Relaxed structures: IrPd3In4

One point defect at a time was put into IrPd3In4: Pd-on-In antisite (next to 6 In, 4 Ir and 4 Pd); In vacancy (next to 6 In and 8 Pd). The perfect cell has 32 atoms. Its lattice was held, and the atoms relaxed.

IrPd3In4 (P4/mmm), relaxed in r2SCAN:
{"group": "P4/mmm", "cell": {"a": 3.145, "c": 13.942}, "sites": [["In", "2h", 0.5, 0.5, 0.1235], ["In", "2h", 0.5, 0.5, 0.3754], ["Ir", "1a", 0, 0, 0], ["Pd", "1b", 0, 0, 0.5], ["Pd", "2g", 0, 0, 0.2496]]}

IrPd3In4 (P4/mmm), relaxed in PBEsol:
{"group": "P4/mmm", "cell": {"a": 3.126, "c": 13.876}, "sites": [["In", "2h", 0.5, 0.5, 0.124], ["In", "2h", 0.5, 0.5, 0.3754], ["Ir", "1a", 0, 0, 0], ["Pd", "1b", 0, 0, 0.5], ["Pd", "2g", 0, 0, 0.2497]]}

A neutral Pd-on-In antisite (next to 6 In, 4 Ir and 4 Pd) in IrPd3In4 (P4/mmm), 32-atom cell, relaxed in r2SCAN:
{"group": "I4mm", "cell": {"a": 6.29, "c": 27.884}, "sites": [["In", "2a", 0, 0, 0.0627], ["In", "2a", 0, 0, 0.1899], ["In", "2a", 0, 0, 0.4341], ["In", "2a", 0, 0, 0.562], ["In", "2a", 0, 0, 0.6903], ["In", "2a", 0, 0, 0.8107], ["In", "2a", 0, 0, 0.9365], ["In", "4b", 0, 0.5, 0.0625], ["In", "4b", 0, 0.5, 0.1892], ["In", "4b", 0, 0.5, 0.3117], ["In", "4b", 0, 0.5, 0.4369], ["Ir", "8c", 0.2481, 0.2481, 0.2501], ["Pd", "2a", 0, 0, 0.3133], ["Pd", "8c", 0.247, 0.247, 0.8748], ["Pd", "8c", 0.2493, 0.2493, 0.6257], ["Pd", "8c", 0.2498, 0.2498, 0.4994]]}

A neutral Pd-on-In antisite (next to 6 In, 4 Ir and 4 Pd) in IrPd3In4 (P4/mmm), 32-atom cell, relaxed in PBEsol:
{"group": "I4mm", "cell": {"a": 6.252, "c": 27.751}, "sites": [["In", "2a", 0, 0, 0.0628], ["In", "2a", 0, 0, 0.189], ["In", "2a", 0, 0, 0.4343], ["In", "2a", 0, 0, 0.5618], ["In", "2a", 0, 0, 0.6905], ["In", "2a", 0, 0, 0.8108], ["In", "2a", 0, 0, 0.9364], ["In", "4b", 0, 0.5, 0.0625], ["In", "4b", 0, 0.5, 0.189], ["In", "4b", 0, 0.5, 0.3121], ["In", "4b", 0, 0.5, 0.4369], ["Ir", "8c", 0.2466, 0.2466, 0.2503], ["Pd", "2a", 0, 0, 0.3133], ["Pd", "8c", 0.2475, 0.2475, 0.8746], ["Pd", "8c", 0.2485, 0.2485, 0.6257], ["Pd", "8c", 0.2498, 0.2498, 0.9994]]}

A neutral In vacancy (next to 6 In and 8 Pd) in IrPd3In4 (P4/mmm), 32-atom cell, relaxed in r2SCAN:
{"group": "I4mm", "cell": {"a": 6.29, "c": 27.884}, "sites": [["In", "2a", 0, 0, 0.0619], ["In", "2a", 0, 0, 0.1885], ["In", "2a", 0, 0, 0.3145], ["In", "2a", 0, 0, 0.5583], ["In", "2a", 0, 0, 0.6883], ["In", "2a", 0, 0, 0.8127], ["In", "2a", 0, 0, 0.9373], ["In", "4b", 0, 0.5, 0.0616], ["In", "4b", 0, 0.5, 0.1884], ["In", "4b", 0, 0.5, 0.3125], ["In", "4b", 0, 0.5, 0.4377], ["Ir", "8c", 0.2497, 0.2497, 0.2505], ["Pd", "8c", 0.2475, 0.2475, 0.9992], ["Pd", "8c", 0.249, 0.249, 0.6247], ["Pd", "8c", 0.2491, 0.2491, 0.8757]]}

A neutral In vacancy (next to 6 In and 8 Pd) in IrPd3In4 (P4/mmm), 32-atom cell, relaxed in PBEsol:
{"group": "I4mm", "cell": {"a": 6.252, "c": 27.751}, "sites": [["In", "2a", 0, 0, 0.0616], ["In", "2a", 0, 0, 0.1882], ["In", "2a", 0, 0, 0.3147], ["In", "2a", 0, 0, 0.5585], ["In", "2a", 0, 0, 0.6881], ["In", "2a", 0, 0, 0.8131], ["In", "2a", 0, 0, 0.9373], ["In", "4b", 0, 0.5, 0.0615], ["In", "4b", 0, 0.5, 0.1882], ["In", "4b", 0, 0.5, 0.3129], ["In", "4b", 0, 0.5, 0.4377], ["Ir", "8c", 0.2498, 0.2498, 0.2505], ["Pd", "8c", 0.248, 0.248, 0.9991], ["Pd", "8c", 0.2491, 0.2491, 0.6246], ["Pd", "8c", 0.2496, 0.2496, 0.8759]]}
